Relaxed structures from a DFT study of interstitial O in MoSi2 (P6222)

They can include metastable forms and reference structures, such as a clean host or a free molecule. Learned potentials proposed many of the starting structures, and made any amorphous part.

A periodic cell (Mo24OSi48, charge -2), relaxed in DD-RSH-CAM:
73
Lattice="0 -7.9397 -6.5772 0 -7.9397 6.5772 -9.1679 0 -6.5772" pbc="T T T"
Si -7.99 -8.504 -10.979
Mo -8.258 -5.911 -10.701
Mo -8.018 -9.944 -8.769
Si -5.714 -8.577 -8.802
Mo -5.719 -5.964 -8.762
Si -8.111 -7.322 -8.715
Si -8 -4.573 -8.732
Si -6.889 -13.223 -6.801
Mo -9.146 -11.936 -6.576
Si -6.854 -10.67 -6.555
Si -9.159 -9.275 -6.575
Si -4.579 -9.253 -6.613
Mo -6.865 -7.959 -6.575
Mo -2.275 -7.948 -6.584
Si -4.557 -6.65 -6.599
Si -6.877 -5.284 -6.577
Mo -9.149 -3.967 -6.57
Si -6.854 -2.667 -6.586
Si -9.143 -1.29 -6.569
Si -9.061 -14.568 -6.522
O -6.534 -13.506 -5.169
Si -5.737 -15.175 -4.457
Si -3.345 -11.239 -4.431
Mo -5.717 -9.937 -4.394
Mo -1.125 -9.933 -4.388
Si -8.03 -8.613 -4.386
Si -3.442 -8.594 -4.395
Si -5.702 -7.3 -4.41
Si -1.145 -7.27 -4.364
Mo -8.013 -5.969 -4.407
Mo -3.438 -5.965 -4.417
Si -5.734 -4.615 -4.395
Si -7.999 -3.286 -4.409
Si -3.419 -3.324 -4.389
Mo -5.723 -1.996 -4.394
Si -5.535 -12.459 -4.287
Si -8.047 -11.267 -4.348
Si -1.199 -4.642 -4.317
Si -8.032 -4.608 -2.275
Si -3.445 -15.244 -2.205
Mo -1.122 -13.91 -2.202
Si -3.391 -12.576 -2.196
Si -1.152 -11.266 -2.186
Si -5.761 -11.247 -2.16
Mo -3.408 -9.954 -2.218
Mo -8.041 -9.938 -2.206
Si -5.663 -8.614 -2.233
Si -1.135 -8.616 -2.191
Si -8.043 -7.316 -2.21
Si -3.425 -7.294 -2.189
Mo -5.689 -5.964 -2.24
Si -3.409 -4.636 -2.198
Si -5.735 -3.303 -2.197
Si -1.164 -3.327 -2.182
Mo -3.416 -1.968 -2.225
Mo -1.253 -5.992 -2.095
Mo -6.798 -8.04 -0.145
Mo -4.51 -3.909 -0.05
Si -2.269 -13.232 -0.002
Mo -4.569 -11.917 -0.005
Si -2.276 -10.619 0.005
Si -4.562 -9.272 -0.022
Mo -2.278 -7.993 0.033
Si -4.548 -6.689 -0.031
Si -0.005 -6.655 0.016
Si -2.311 -5.249 0.01
Si -2.264 -2.648 -0.029
Mo -1.141 -9.947 2.184
Si -3.47 -8.599 2.182
Si -1.119 -7.316 2.199
Mo -3.404 -5.961 2.184
Si -1.136 -4.637 2.191
Si -1.117 -8.604 4.391

A periodic cell (Mo24OSi48, charge -1, net moment 1 μB), relaxed in DD-RSH-CAM:
73
Lattice="0 -7.9397 -6.5772 0 -7.9397 6.5772 -9.1679 0 -6.5772" pbc="T T T"
Si -8.024 -8.594 -10.931
Mo -5.71 -5.957 -8.75
Mo -8.019 -9.925 -8.749
Si -5.699 -8.605 -8.745
Si -8.041 -7.308 -8.738
Si -7.99 -4.631 -8.736
Si -6.891 -13.222 -6.579
Mo -9.156 -11.932 -6.554
Si -6.861 -10.635 -6.584
Si -4.572 -9.252 -6.561
Mo -6.84 -7.974 -6.587
Si -9.118 -6.613 -6.554
Si -4.568 -6.648 -6.562
Si -6.81 -5.179 -6.635
Mo -9.159 -3.902 -6.595
Si -6.834 -2.632 -6.558
Si -9.161 -1.31 -6.552
Mo -2.288 -7.97 -6.512
Mo -7.876 -5.71 -4.584
Si -7.96 -8.94 -4.503
Si -5.697 -15.227 -4.356
Mo -8.012 -13.909 -4.356
Si -5.717 -12.578 -4.367
Si -3.385 -11.271 -4.369
Mo -5.706 -9.945 -4.383
Si -3.457 -8.596 -4.355
Si -5.708 -7.261 -4.405
Mo -3.44 -5.957 -4.36
Si -5.714 -4.567 -4.401
Si -1.161 -4.649 -4.361
Si -7.985 -3.268 -4.371
Si -3.422 -3.323 -4.364
Mo -5.698 -1.957 -4.371
Si -8.005 -11.37 -4.338
Mo -1.129 -9.936 -4.349
Si -1.12 -7.308 -4.348
O -8.562 -7.474 -3.882
Si -3.456 -15.239 -2.158
Si -3.413 -12.558 -2.176
Si -5.737 -11.25 -2.181
Si -1.163 -11.274 -2.171
Mo -7.986 -9.949 -2.155
Mo -3.417 -9.903 -2.171
Si -5.75 -8.577 -2.199
Si -1.121 -8.596 -2.169
Si -3.46 -7.295 -2.163
Mo -5.766 -5.985 -2.189
Mo -1.138 -5.975 -2.166
Si -8.036 -4.691 -2.228
Si -3.406 -4.629 -2.17
Si -5.762 -3.333 -2.188
Si -1.173 -3.342 -2.166
Mo -3.444 -1.999 -2.167
Mo -1.211 -13.906 -2.086
Si -8.089 -7.322 -2.1
Si -2.313 -13.206 0.033
Mo -4.545 -11.876 0
Si -2.268 -10.612 0.023
Si -4.571 -9.224 0
Si -0.014 -9.243 0.006
Si -4.563 -6.625 0.023
Si -2.265 -5.258 0.035
Mo -4.575 -3.989 0.014
Si -2.265 -2.664 0.023
Si -0.002 -14.589 0.053
Mo -6.85 -7.93 0.054
Mo -2.245 -7.916 0.072
Mo -1.157 -9.996 2.223
Si -3.462 -8.611 2.216
Mo -3.432 -5.953 2.212
Si -1.076 -4.656 2.216
Si -1.193 -7.341 2.32
Si -1.144 -8.634 4.439
